Crystal record: Mg3Y4Bi (R-3m)

The starting structure is a calculated one from the Alexandria database (agm005927228).

Method
The geometry is from r2SCAN (our DFT code, 500 eV cutoff) under symmetry constraints. Single-point runs followed with the hybrid HSE06 (our DFT code). Values from PBEsol (our DFT code) and the machine-learned potential PET-OMAD-S follow a separate relaxation.

Computing times, on virtual CPUs of a shared AMD EPYC server
Method | k-points | One run
r2SCAN (our DFT code) | 9×9×9 | 84 s on 2 CPUs
r2SCAN (VASP) | 9×9×9 | not given
PBEsol (our DFT code) | 9×9×9 | 54 s on 1 CPU
r2SCAN+SOC (our DFT code) | 9×9×9 | 1.8 min on 4 CPUs
HSE06 (our DFT code) | 9×9×9 | 59 s on 16 CPUs
HSE12s (our DFT code) | 9×9×9 | 67 s on 16 CPUs
PET-OMAD-S | n/a | under 1 s on 1 CPU
One run is the wall time to compute the 8-atom cell from scratch, at fixed geometry with those k-points, plus any analysis of its bands, orbitals and charges, which differs between methods.

HSE06 tends to make a metal's bands too wide and its moments too large, so a GGA is often nearer to measurement. The density of states is a broadened average over interpolated bands, and can be 20% or more from the value at the Fermi level itself.

Structure
The crystal is trigonal (R-3m). Its primitive cell in POSCAR format:
Mg3Y4Bi
1.0
-2.6903 4.6597 0
2.6903 4.6597 0
-2.6903 -1.5532 -8.7876
Mg Y Bi
3 4 1
Direct
0 0 0
0.2557 0.4885 0.2328
0.7443 0.5115 0.7672
0.1246 0.7507 0.6261
0.8754 0.2493 0.3739
0.3752 0.2496 0.8745
0.6248 0.7504 0.1255
0.5 0 0.5

Stability
At 0 K, PBEsol finds no imaginary vibration at the zone centre.

Properties
Formation energy (eV/atom): r2SCAN gives −0.304, PBEsol gives −0.280, PET-OMAD-S gives −0.296
Volume per atom (Å³): r2SCAN gives 27.54, PBEsol gives 26.51, PET-OMAD-S gives 26.54
Bulk modulus (GPa): PBEsol gives 49, PET-OMAD-S gives 46
Density of states at E_F (states/eV per atom): r2SCAN gives 0.70, HSE06 gives 0.57, PBEsol gives 0.77
Shear modulus (GPa): PBEsol gives 23, PET-OMAD-S gives 19
Debye temperature from elasticity (K): PBEsol gives 240, PET-OMAD-S gives 218
Highest phonon at Γ (cm⁻¹): PBEsol gives 223, PET-OMAD-S gives 217

It has no band gap in r2SCAN, and the states at the Fermi level are mainly Y d. It has none in HSE06 or HSE12s either.